Computed properties of YIrAs (I41md)

This crystal was derived from LaIrAs (I41md) by replacing La by Y.

How was it computed?
Structure relaxed by r2SCAN in the program VASP. Relaxed separately: PBEsol (VASP), the machine-learned potential PET-MAD-S 1.6 and MS0 (VASP).

Computing times, on virtual CPUs of a shared Intel Xeon server
Method | k-points | One run
r2SCAN (VASP) | 9×9×9 | not given
r2SCAN (GPAW) | 9×9×9 | 7 min on 8 CPUs
PBEsol (VASP) | 9×9×9 | not given
SCAN (VASP) | 9×9×9 | not given
MS0 (VASP) | 9×9×9 | not given
PET-MAD-S 1.6 | n/a | under 1 s on 1 CPU
One run is the wall time to compute the 6-atom cell from scratch, at fixed geometry with those k-points, plus any analysis of its bands, orbitals and charges, which differs between methods.

MS0 is the first meta-GGA “made simple”. The density of states is a broadened average over interpolated bands, and can be 20% or more from the value at the Fermi level itself.

Where are the atoms?
The crystal is tetragonal (I41md). Its primitive cell in extended XYZ format, in Å:
6
Lattice="3.9941 0 0 0 0 -3.9941 1.997 7.5619 1.997" pbc="T T T"
As 3.994 6.39 0
As 1.997 2.609 0
Y 3.994 0.028 0
Y 3.994 3.809 -1.997
Ir 1.997 1.244 -1.997
Ir 1.997 5.025 0

What is known of its stability?
At 0 K, PET-MAD-S 1.6 finds no imaginary vibration in a supercell of 24 atoms.

What does the calculation predict?
Formation energy (eV/atom): r2SCAN gives −1.146, PBEsol gives −0.984, PET-MAD-S 1.6 gives −1.095, MS0 gives −1.024
Volume per atom (Å³): r2SCAN gives 20.11, PBEsol gives 19.70, PET-MAD-S 1.6 gives 20.15, MS0 gives 19.93
Bulk modulus (GPa): PET-MAD-S 1.6 gives 135
Density of states within 0.4 eV of E_F (states/eV per atom): r2SCAN gives 0.46, PBEsol gives 0.50, MS0 gives 0.52

It has no band gap in r2SCAN, and the states at the Fermi level are mainly Ir d and Y d.